Relaxed structures: GaBr2

The crystal structure of GaBr2 was changed from Cm to C2/m or octahedral (1T). The composition was held, and the atoms and the lattice relaxed within each structure's symmetry.

GaBr2 (Cm), relaxed in r2SCAN+rVV10 (VASP):
{"group": "Cm", "cell": {"a": 7.976, "b": 9.589, "c": 6.301, "beta": 126.3}, "sites": [["Br", "2a", 0.0185, 0, 0.6745], ["Br", "2a", 0.1439, 0.5, 0.8514], ["Br", "4b", 0.1796, 0.1945, 0.2922], ["Ga", "2a", 0.0422, 0.5, 0.277], ["Ga", "2a", 0.4964, 0.5, 0.031]]}

GaBr2 (Cm), relaxed in rev-vdW-DF2 (VASP):
{"group": "Cm", "cell": {"a": 8.014, "b": 9.57, "c": 6.361, "beta": 126.25}, "sites": [["Br", "2a", 0.0291, 0, 0.6836], ["Br", "2a", 0.1414, 0.5, 0.8457], ["Br", "4b", 0.1819, 0.1953, 0.296], ["Ga", "2a", 0.0304, 0.5, 0.2673], ["Ga", "2a", 0.4955, 0.5, 0.0298]]}

GaBr2 (Cm), relaxed in vdW-DF-cx (Quantum ESPRESSO):
{"group": "Cm", "cell": {"a": 7.912, "b": 9.548, "c": 6.382, "beta": 125.78}, "sites": [["Br", "2a", 0.0288, 0, 0.6803], ["Br", "2a", 0.1396, 0.5, 0.8457], ["Br", "4b", 0.1816, 0.195, 0.2871], ["Ga", "2a", 0.0336, 0.5, 0.2941], ["Ga", "2a", 0.495, 0.5, 0.024]]}

GaBr2 (Cm), relaxed in BEEF-vdW (VASP):
{"group": "Cm", "cell": {"a": 8.602, "b": 9.908, "c": 6.783, "beta": 127.23}, "sites": [["Br", "2a", 0.0157, 0, 0.6862], ["Br", "2a", 0.1593, 0.5, 0.8448], ["Br", "4b", 0.1709, 0.1897, 0.2781], ["Ga", "2a", 0.0477, 0.5, 0.3089], ["Ga", "2a", 0.4959, 0.5, 0.0222]]}

GaBr2 (Cm), relaxed in LDA (SIESTA):
{"group": "Cm", "cell": {"a": 7.611, "b": 9.304, "c": 6.144, "beta": 125.45}, "sites": [["Br", "2a", 0.0306, 0, 0.673], ["Br", "2a", 0.1274, 0.5, 0.8439], ["Br", "4b", 0.1899, 0.1991, 0.2988], ["Ga", "2a", 0.0285, 0.5, 0.2751], ["Ga", "2a", 0.494, 0.5, 0.0287]]}

GaBr2 (C2/m), relaxed in r2SCAN+rVV10 (VASP):
{"group": "C2/m", "cell": {"a": 9.759, "b": 7.533, "c": 5.24, "beta": 102.22}, "sites": [["Br", "4g", 0, 0.2345, 0], ["Br", "4i", 0.1878, 0.5, 0.5588], ["Ga", "4i", 0.0701, 0, 0.3346]]}

GaBr2 (C2/m), relaxed in rev-vdW-DF2 (VASP):
{"group": "C2/m", "cell": {"a": 9.815, "b": 7.634, "c": 5.268, "beta": 102.27}, "sites": [["Br", "4g", 0, 0.2345, 0], ["Br", "4i", 0.1863, 0.5, 0.5579], ["Ga", "4i", 0.0708, 0, 0.3351]]}

GaBr2 (C2/m), relaxed in LDA (SIESTA):
{"group": "C2/m", "cell": {"a": 9.524, "b": 7.076, "c": 5.276, "beta": 103.34}, "sites": [["Br", "4g", 0, 0.2476, 0], ["Br", "4i", 0.1782, 0.5, 0.5553], ["Ga", "4i", 0.0702, 0, 0.3363]]}

GaBr2 (P-3m1), unstable to distortion according to a learned potential, relaxed in r2SCAN+rVV10 (VASP):
{"group": "P-3m1", "cell": {"a": 3.806, "c": 6.33}, "sites": [["Br", "2d", "1/3", "2/3", 0.2576], ["Ga", "1a", 0, 0, 0]]}

GaBr2 (P-3m1), unstable to distortion according to a learned potential, relaxed in rev-vdW-DF2 (VASP):
{"group": "P-3m1", "cell": {"a": 3.848, "c": 6.311}, "sites": [["Br", "2d", "1/3", "2/3", 0.2618], ["Ga", "1a", 0, 0, 0]]}

GaBr2 (P-3m1), unstable to distortion according to a learned potential, relaxed in vdW-DF-cx (Quantum ESPRESSO):
{"group": "P-3m1", "cell": {"a": 3.822, "c": 6.334}, "sites": [["Br", "2d", "1/3", "2/3", 0.2592], ["Ga", "1a", 0, 0, 0]]}

GaBr2 (P-3m1), unstable to distortion according to a learned potential, relaxed in BEEF-vdW (VASP):
{"group": "P-3m1", "cell": {"a": 3.987, "c": 6.709}, "sites": [["Br", "2d", "1/3", "2/3", 0.2451], ["Ga", "1a", 0, 0, 0]]}

GaBr2 (P-3m1), unstable to distortion according to a learned potential, relaxed in LDA (SIESTA):
{"group": "P-3m1", "cell": {"a": 3.766, "c": 6.105}, "sites": [["Br", "2d", "1/3", "2/3", 0.2664], ["Ga", "1a", 0, 0, 0]]}
